Computed properties of BaPt2As2 (I4/mmm)

The starting structure is a calculated one, made by putting other elements into a structure from the Materials Project or the Crystallography Open Database and relaxing it with the learned potential PET-OMat.

How was it computed?
r2SCAN: meta-GGA DFT (our DFT code), gave the structure
HSE06: hybrid DFT (our DFT code), at the r2SCAN geometry
PBEsol: plane-wave DFT (our DFT code), relaxed for itself
MACE-MPA-0: machine-learned potential, relaxed for itself

Computing times, on virtual CPUs of a shared AMD EPYC server
Method | k-points | One run
r2SCAN (our DFT code) | 7×7×7 | 74 s on 1 CPU
r2SCAN (VASP) | 7×7×7 | not given
PBEsol (our DFT code) | 7×7×7 | 60 s on 1 CPU
r2SCAN+SOC (our DFT code) | 7×7×7 | 2.1 min on 2 CPUs
HSE06 (our DFT code) | 7×7×7 | 87 s on 16 CPUs
HSEsol (our DFT code) | 7×7×7 | 93 s on 16 CPUs
MACE-MPA-0 | n/a | under 1 s on 1 CPU
One run is the wall time to compute the 10-atom cell from scratch, at fixed geometry with those k-points, plus any analysis of its bands, orbitals and charges, which differs between methods.

HSE06 tends to make a metal's bands too wide and its moments too large, so a GGA is often nearer to measurement. The density of states is a broadened average over interpolated bands, and can be 20% or more from the value at the Fermi level itself.

Where are the atoms?
The crystal is tetragonal, I4/mmm (No. 139), with a = 4.539 Å, c = 20.415 Å. Its sites are As 4d (0, 1/2, 1/4), 4e (0, 0, 0.4312); Ba 4e (0, 0, 0.1230); Pt 4c (0, 1/2, 0), 4e (0, 0, 0.3041).

What is known of its stability?
At 0 K, PBEsol finds no imaginary vibration at the zone centre, though MACE-MPA-0 finds it unstable, with imaginary vibration in a supercell of 40 atoms (down to 45i cm⁻¹).

What does the calculation predict?
Formation energy (eV/atom): r2SCAN gives −0.864, PBEsol gives −0.795, MACE-MPA-0 gives −0.766
Volume per atom (Å³): r2SCAN gives 21.03, PBEsol gives 20.37, MACE-MPA-0 gives 21.52
Bulk modulus (GPa): PBEsol gives 113, MACE-MPA-0 gives 87
Density of states at E_F (states/eV per atom): r2SCAN gives 0.48, HSE06 gives 0.35, PBEsol gives 0.58

It has no band gap in r2SCAN, and the states at the Fermi level are mainly As p and Pt d. It has none in HSE06 or HSEsol either.

What has been measured?
A sample of this composition has been made, with a cell that fits P4/nmm (Imre et al., 2007).